Monoclinic Cd2Hg3SeTe4 from first principles

This crystal was built from Zn5SeTe4 (I-4; itself made from ZnTe by substitution) by replacing Zn by Cd, then replacing 60% of the Cd by Hg in an ordered pattern.

Method
We optimised the atoms and lattice with plane-wave r2SCAN in VASP, keeping the symmetry. We then ran the hybrid HSE06 (VASP) on the result. For comparison we relaxed it with PBEsol (VASP) and the machine-learned potential PET-MAD-S 1.6.

Computing times, on virtual CPUs of a shared Intel Xeon server
Method | k-points | One run
r2SCAN (VASP) | 5×5×5 | not given
r2SCAN (GPAW) | 5×5×5 | 6.3 min on 8 CPUs
PBEsol (VASP) | 5×5×5 | not given
SCAN (VASP) | 5×5×5 | not given
HSE06 (VASP) | 3×3×3 | not given
PET-MAD-S 1.6 | n/a | under 1 s on 1 CPU
One run is the wall time to compute the 10-atom cell from scratch, at fixed geometry with those k-points, plus any analysis of its bands, orbitals and charges, which differs between methods.

Spin-orbit coupling is left out of the properties listed below, though the crystal holds Hg and Te.

Properties
Band gap (eV): r2SCAN gives 0.08, HSE06 gives 0.43, PBEsol gives 0.00
Formation energy (eV/atom): r2SCAN gives −0.358, PBEsol gives −0.255, PET-MAD-S 1.6 gives −0.377
Volume per atom (Å³): r2SCAN gives 34.13, PBEsol gives 33.21, PET-MAD-S 1.6 gives 34.11
Bulk modulus (GPa): PET-MAD-S 1.6 gives 40

The r2SCAN gap is so narrow that the bands may be crossed or inverted.

Stability
At 0 K, PET-MAD-S 1.6 finds no imaginary vibration in a supercell of 80 atoms.

Structure
The crystal is monoclinic (C2). Its primitive cell in extended XYZ format, in Å:
10
Lattice="-5.1322 5.1292 3.2445 5.1322 -5.1292 3.2445 5.1269 5.1239 -3.2445" pbc="T T T"
Hg -2.03 4.139 3.329
Hg 0 0 3.266
Hg 7.157 0.985 0.084
Cd 4.158 1.949 3.141
Cd 0.969 3.175 -0.104
Se 5.13 -0.003 1.612
Te 2.089 1.051 4.869
Te -1.013 2.093 1.633
Te 6.14 3.031 -1.612
Te 3.038 4.073 1.625

Cd has 1 Se at 2.66 and 3 Te at 2.84 to 2.85 Å.